Crystal record: InFeTa2O8 (Cm)

This crystal was modelled from InTaO4 (C2/m) by replacing 50% of the In by Fe in an ordered pattern.

r2SCAN: meta-GGA DFT (VASP), gave the structure
HSE06: hybrid DFT (VASP), at the r2SCAN geometry
PBEsol: plane-wave DFT (VASP), relaxed for itself

Computing times, on virtual CPUs of a shared Intel Xeon server
Method | k-points | One run
r2SCAN (VASP) | 6×6×4 | not given
PBEsol (VASP) | 6×6×4 | not given
LAK (VASP) | 6×6×4 | not given
OFR2 (VASP) | 6×6×4 | not given
HSE06 (VASP) | 4×4×2 | not given
PBEsol+DMFT (w2dynamics) | 10×10×6 | 16 min on 8 CPUs
One run is the wall time to compute the 12-atom cell from scratch, at fixed geometry with those k-points, plus any analysis of its bands, orbitals and charges, which differs between methods. DMFT's k-points and times are for primitive cells, which can have fewer atoms, and one run covers its bands and all the iterations of its loop.

Optical values are for the mean permittivity over polarisations, from direct transitions, broadened by 0.1 eV or more, and lack excitons, local fields and phonons. They have a k-mesh of their own (8×8×6), which can leave them a few per cent off. For HSE06 they come from the transitions of r2SCAN, all moved by the difference between the direct gaps, which can jump by a few tenths of an eV where that gap changes its k-point or its bands. The onset of absorption is not the band gap. In tests on known crystals, it was typically 23% too low in PBEsol and 8% too low in r2SCAN, but 9% too high with the hybrid HSE06. Where d or f shells are partly filled, semilocal DFT can put their empty levels several eV too low, or make an insulator a metal, and the spectrum is then far off. The spins were started parallel, and another order may lie lower.

Property | Method and value
Band gap (eV) | r2SCAN gives 1.64, HSE06 gives 3.41, PBEsol gives 0.68
Formation energy (eV/atom) | r2SCAN gives −2.535, PBEsol gives −2.278
Spin moment per atom (μB) | r2SCAN gives 0.42, HSE06 gives 0.42, PBEsol gives 0.42
Volume per atom (Å³) | r2SCAN gives 13.60, PBEsol gives 13.57
Onset of strong absorption (10 per μm), in eV | r2SCAN gives 2.81, HSE06 gives 4.51, PBEsol gives 2.24

In r2SCAN the valence edge is mainly O p and Fe d; the conduction edge is mainly Fe d. Dynamical mean-field theory (PBEsol+DMFT in w2dynamics; U = 7.2 eV and J = 0.82 eV on Fe d; a static U of 8 eV on O p) describes the paramagnet at 600 K. Such results depend on U and J, and a gap is typically 0.6 eV off. The paramagnet is an insulator, whose states are 39% Fe d just below the gap and 1% just above. It has a gap of about 3.7 eV and unscreened d moments of up to 4.7 μB.

At 0 K, the machine-learned potential MACE-MPA-0 finds no imaginary vibration at the zone centre. Its r2SCAN energy of mixing from InTaO4 and FeTaO4 in the C2/m structure is +16 meV/atom.

The crystal is monoclinic (Cm). Its primitive cell in POSCAR format:
InFeTa2O8
1.0
6.472 -1.9358 -0.0002
6.472 1.9358 -0.0002
-2.0311 0 6.511
O Fe In Ta
8 1 1 2
Direct
0.0556 0.0556 0.3674
0.9506 0.9506 0.6265
0.1376 0.1376 0.0054
0.8699 0.8699 0.0081
0.2461 0.2461 0.6405
0.7458 0.7458 0.3433
0.3687 0.3687 0.3084
0.627 0.627 0.7046
0.1911 0.1911 0.2935
0.8054 0.8054 0.6957
0.1033 0.1033 0.7223
0.8988 0.8988 0.2844